Crystal record: Ta2MnS2Se4 (P3m1)

This crystal was built from Ta2VS2Se4 (P3m1) by replacing V by Mn.

Method
We optimised the atoms and lattice with plane-wave r2SCAN+rVV10 in VASP, keeping the symmetry. For comparison we relaxed it with rev-vdW-DF2 (VASP).

Computing times, on virtual CPUs of a shared Intel Xeon server
Method | k-points | One run
r2SCAN+rVV10 (VASP) | 10×10×2 | 6.1 min on 16 CPUs
rev-vdW-DF2 (VASP) | 10×10×2 | 2.5 min on 16 CPUs
mBEEF (VASP) | 10×10×2 | 17 min on 2 CPUs
r2SCAN (VASP) | 10×10×2 | 42 min on 2 CPUs
One run is the wall time to compute the 9-atom cell from scratch, at fixed geometry with those k-points, plus any analysis of its bands, orbitals and charges, which differs between methods.

r2SCAN+rVV10 tends to overstate a metal's moments. The formation energy's elemental references include antiferromagnetic fcc Mn and the S8 molecule. The density of states is a broadened average over interpolated bands, and can be 20% or more from the value at the Fermi level itself. The spins were started parallel, and another order may lie lower.

Structure
data_Ta2MnS2Se4
_symmetry_space_group_name_H-M 'P3m1'
_symmetry_Int_Tables_number 156
_cell_length_a 3.434
_cell_length_b 3.434
_cell_length_c 19.154
_cell_angle_alpha 90
_cell_angle_beta 90
_cell_angle_gamma 120
loop_
_atom_site_label
_atom_site_fract_x
_atom_site_fract_y
_atom_site_fract_z
S1 0.3333 0.6667 0.5843
S2 0.3333 0.6667 0.7261
Mn1 0 0 0.6551
Se1 0 0 0.2509
Se2 0 0 0.4259
Se3 0.3333 0.6667 0.084
Se4 0.3333 0.6667 0.909
Ta1 0 0 0.9964
Ta2 0.3333 0.6667 0.3385

Properties
Method | Formation energy (eV/atom) | Spin moment per atom (μB) | Volume per atom (Å³) | Density of states at E_F (states/eV per atom)
r2SCAN+rVV10 | −0.814 | 0.50 | 21.74 | 0.36
rev-vdW-DF2 | −0.682 | 0.27 | 20.94 | 0.83

It has no band gap in r2SCAN+rVV10. The hybrid HSE06 in the program VASP has no result, as it failed a test of convergence.